Relaxed structures: TlBi2

In TlBi2, one Tl atom in 12 was replaced by Ge, Ag or Cd. All runs used one cell of 36 atoms, in which the atoms and the lattice relaxed.

TlBi2 (P6/mmm), relaxed in PBE (VASP):
{"group": "P6/mmm", "cell": {"a": 5.75, "c": 3.404}, "sites": [["Bi", "2d", "1/3", "2/3", 0.5], ["Tl", "1a", 0, 0, 0]]}

Ge substituting for Tl in TlBi2 (P6/mmm), 1 in 12, relaxed in PBE (VASP):
{"group": "Amm2", "cell": {"a": 10.163, "b": 19.814, "c": 11.6}, "sites": [["Bi", "4d", 0, 0.0823, 0.7557], ["Bi", "4d", 0, 0.0843, 0.254], ["Bi", "4d", 0, 0.1662, 0.4995], ["Bi", "4d", 0, 0.1664, 0.0006], ["Bi", "8f", 0.3341, 0.168, 0.4925], ["Bi", "8f", 0.3346, 0.0838, 0.2526], ["Bi", "8f", 0.3349, 0.1656, 0.003], ["Bi", "8f", 0.3361, 0.0837, 0.7577], ["Ge", "2b", 0.5, 0, 0.9358], ["Tl", "2b", 0.5, 0, 0.5052], ["Tl", "4c", 0.1675, 0, 0.5027], ["Tl", "4c", 0.1776, 0, 0.0036], ["Tl", "4e", 0.5, 0.2486, 0.7522], ["Tl", "8f", 0.1665, 0.2496, 0.2508]]}

Ag substituting for Tl in TlBi2 (P6/mmm), 1 in 12, relaxed in PBE (VASP):
36
Lattice="-0.0002 -0.0001 10.2033 11.4356 0.0038 -0.0002 5.7211 9.9016 -0.0002" pbc="T T T"
Tl 5.692 0.004 0.009
Ag 0.227 0.14 0.008
Tl 14.278 4.945 0.009
Tl 8.567 4.955 0.009
Bi 2.811 1.632 1.671
Bi 8.597 1.624 1.672
Bi 5.721 3.312 1.69
Bi 11.416 3.256 1.67
Bi 5.697 6.646 1.672
Bi 11.43 6.608 1.69
Bi 8.52 8.272 1.67
Bi 14.311 8.271 1.674
Tl 17.135 9.902 3.331
Tl 5.697 0.001 3.396
Tl 8.562 4.952 3.396
Tl 14.277 4.951 3.396
Bi 2.839 1.648 5.111
Bi 8.561 1.65 5.111
Bi 5.706 3.304 5.111
Bi 11.42 3.297 5.111
Bi 5.702 6.603 5.111
Bi 11.421 6.603 5.11
Bi 8.557 8.255 5.111
Bi 14.278 8.252 5.111
Tl 5.698 0.001 6.825
Tl 8.562 4.952 6.825
Tl 14.278 4.952 6.825
Tl 17.135 9.902 6.889
Bi 2.811 1.632 8.549
Bi 8.598 1.624 8.55
Bi 5.721 3.312 8.529
Bi 5.698 6.647 8.55
Bi 11.43 6.608 8.529
Bi 14.312 8.272 8.547
Bi 11.417 3.256 8.551
Bi 8.52 8.273 8.551

Cd substituting for Tl in TlBi2 (P6/mmm), 1 in 12, relaxed in PBE (VASP):
{"group": "P6/mmm", "cell": {"a": 11.448, "c": 10.228}, "sites": [["Bi", "2d", "1/3", "2/3", 0.5], ["Bi", "4h", "1/3", "2/3", 0.1659], ["Bi", "6m", 0.1665, 0.333, 0.5], ["Bi", "12o", 0.1658, 0.3316, 0.1648], ["Cd", "1a", 0, 0, 0], ["Tl", "2e", 0, 0, 0.3287], ["Tl", "3f", 0, 0.5, 0], ["Tl", "6i", 0, 0.5, 0.3331]]}
